Computed properties of WRuAs2 (Pmm2)

This crystal was modelled from WMoN2 (Pmm2; itself made from WN by substitution) by replacing N by As, then replacing Mo by Ru.

How was it computed?
Structure relaxed by PBEsol in the program GPAW. Relaxed separately: the machine-learned potential PET-OMat-S and LAK (VASP).

Computing times, on virtual CPUs of a shared server
Method | k-points | One run
PBEsol (GPAW) | 11×11×6 | 1.7 min on 2 CPUs
LAK (VASP) | 11×11×6 | not given
PET-OMat-S | n/a | under 1 s on 1 CPU
One run is the wall time to compute the 4-atom cell from scratch, at fixed geometry with those k-points, plus any analysis of its bands, orbitals and charges, which differs between methods.

A machine-learned potential finds that this structure, once disturbed, distorts and gains at least 14 meV per atom. The density of states is a broadened average over interpolated bands, and can be 20% or more from the value at the Fermi level itself. The Fermi velocity is from interpolated bands, which at times puts it 10 to 20% too low.

Where are the atoms?
The crystal is orthorhombic (Pmm2). Its primitive cell in extended XYZ format, in Å:
4
Lattice="3.2655 0 0 0 3.4427 0 0 0 5.4855" pbc="T T T"
As 1.633 0 4.527
As 0 0 1.901
Ru 1.633 1.721 2.688
W 0 1.721 0.026

What is known of its stability?
At 0 K, PET-OMat-S finds it unstable, with imaginary vibration in a supercell of 16 atoms (down to 116i cm⁻¹). In PBEsol it is unstable against its elements.

What does the calculation predict?
Property | PBEsol | PET-OMat-S | LAK
Formation energy (eV/atom) | 0.053 | 0.110 | 0.123
Volume per atom (Å³) | 15.42 | 15.89 | 16.15
Bulk modulus (GPa) | n/a | 180 | n/a
Density of states at E_F (states/eV per atom) | 0.61 | n/a | 0.58
Mean Fermi velocity (10⁵ m/s) | 3.5 | n/a | 3.7

It has no band gap in PBEsol, and the states at the Fermi level are mainly Ru d and W d.